Relaxed structures: Ba2ScTaO6

Biaxial strain was applied to Ba2ScTaO6 in the (110) plane. Positive strain is tensile. Indices refer to the conventional cell of the ordered crystal (P4/mmm). The atoms and the rest of the lattice relaxed, so that the only stress is the imposed one.

Ba2ScTaO6 (P4/mmm), +0.5% biaxial strain in the (110) plane, relaxed in PBE (VASP):
{"group": "Cmmm", "cell": {"a": 5.836, "b": 5.883, "c": 8.465}, "sites": [["Ba", "4k", 0, 0, 0.2705], ["O", "4e", 0.25, 0.25, 0], ["O", "4f", 0.25, 0.25, 0.5], ["O", "4l", 0, 0.5, 0.2325], ["Sc", "2c", 0, 0.5, 0.5], ["Ta", "2b", 0, 0.5, 0]]}

Ba2ScTaO6 (P4/mmm), +1% biaxial strain in the (110) plane, relaxed in PBE (VASP):
{"group": "Cmmm", "cell": {"a": 5.819, "b": 5.912, "c": 8.507}, "sites": [["Ba", "4k", 0, 0, 0.2706], ["O", "4e", 0.25, 0.25, 0], ["O", "4f", 0.25, 0.25, 0.5], ["O", "4l", 0, 0.5, 0.2318], ["Sc", "2c", 0, 0.5, 0.5], ["Ta", "2b", 0, 0.5, 0]]}

Ba2ScTaO6 (P4/mmm), +1.5% biaxial strain in the (110) plane, relaxed in PBE (VASP):
{"group": "Cmmm", "cell": {"a": 5.803, "b": 5.941, "c": 8.549}, "sites": [["Ba", "4k", 0, 0, 0.2706], ["O", "4e", 0.25, 0.25, 0], ["O", "4f", 0.25, 0.25, 0.5], ["O", "4l", 0, 0.5, 0.2311], ["Sc", "2c", 0, 0.5, 0.5], ["Ta", "2b", 0, 0.5, 0]]}

Ba2ScTaO6 (P4/mmm), +1.5% biaxial strain in the (110) plane, other dimensions held, relaxed in PBE (VASP):
{"group": "Cmmm", "cell": {"a": 5.854, "b": 5.941, "c": 8.549}, "sites": [["Ba", "4k", 0, 0, 0.2705], ["O", "4e", 0.25, 0.25, 0], ["O", "4f", 0.25, 0.25, 0.5], ["O", "4l", 0, 0.5, 0.231], ["Sc", "2c", 0, 0.5, 0.5], ["Ta", "2b", 0, 0.5, 0]]}
